Crystal record: RuCd2 (P4/mmm)

This crystal was derived from RuIn2 (P4/mmm) by replacing In by Cd.

r2SCAN: meta-GGA DFT (our DFT code), gave the structure
HSE06: hybrid DFT (our DFT code), relaxed for itself

Computing times, on virtual CPUs of a shared AMD EPYC server
Method | k-points | One run
r2SCAN (our DFT code) | 8×8×12 | 51 s on 1 CPU
rSCAN (VASP) | 8×8×12 | not given
HSE06 (our DFT code) | 7×7×10 | 80 s on 6 CPUs
PBEsol+DMFT (w2dynamics) | 18×12×12 | not given
One run is the wall time to compute the 3-atom cell from scratch, at fixed geometry with those k-points, plus any analysis of its bands, orbitals and charges, which differs between methods. DMFT's k-points and times are for primitive cells, which can have fewer atoms, and one run covers its bands and all the iterations of its loop.

r2SCAN tends to overstate a metal's moments. The plasma energy is the unscreened one, from the bands' slopes on the Fermi surface, which was sampled on a fine grid of its own, and not on the k-mesh. It is not the plasmon's energy, which is shifted by transitions between bands. Among metals that have been measured, Drude fits to optical data mostly come within 10% of such values for simple and noble metals. They are up to about 40% lower for transition metals and their compounds, and lower still for strongly correlated ones. The mean over directions is a root mean square. HSE06 tends to make a metal's bands too wide and its moments too large, so a GGA is often nearer to measurement. The spins were started parallel, and another order may lie lower.

data_RuCd2
_symmetry_space_group_name_H-M 'P4/mmm'
_symmetry_Int_Tables_number 123
_cell_length_a 4.702
_cell_length_b 4.702
_cell_length_c 2.865
_cell_angle_alpha 90
_cell_angle_beta 90
_cell_angle_gamma 90
loop_
_atom_site_label
_atom_site_fract_x
_atom_site_fract_y
_atom_site_fract_z
Ru1 0 0 0
Cd1 0 0.5 0.5

Formation energy (eV/atom): r2SCAN gives 0.242, HSE06 gives 0.223
Spin moment per atom (μB): r2SCAN gives 0.16, HSE06 gives 0.24
Volume per atom (Å³): r2SCAN gives 21.12, HSE06 gives 21.35
Drude plasma energy (mean over directions), in eV: r2SCAN gives 4.81

It has no band gap in r2SCAN, and the states at the Fermi level are mainly Ru d. It has none in HSE06 either. LDA in the program VASP disagrees on the spin moment per atom, giving 0.00 μB. Dynamical mean-field theory (PBEsol+DMFT in w2dynamics; U = 4.7 eV and J = 0.62 eV on Ru d) describes the paramagnet at 600 K. Such results depend on U and J. The paramagnet is a Fermi liquid. It has a mass enhancement of 1.5 and no large unscreened d moment.

At 0 K, r2SCAN finds no imaginary vibration at the zone centre, though the machine-learned potential MACE-MPA-0 finds it unstable, with imaginary vibration in a supercell of 48 atoms (down to 74i cm⁻¹). In r2SCAN it is unstable against its elements.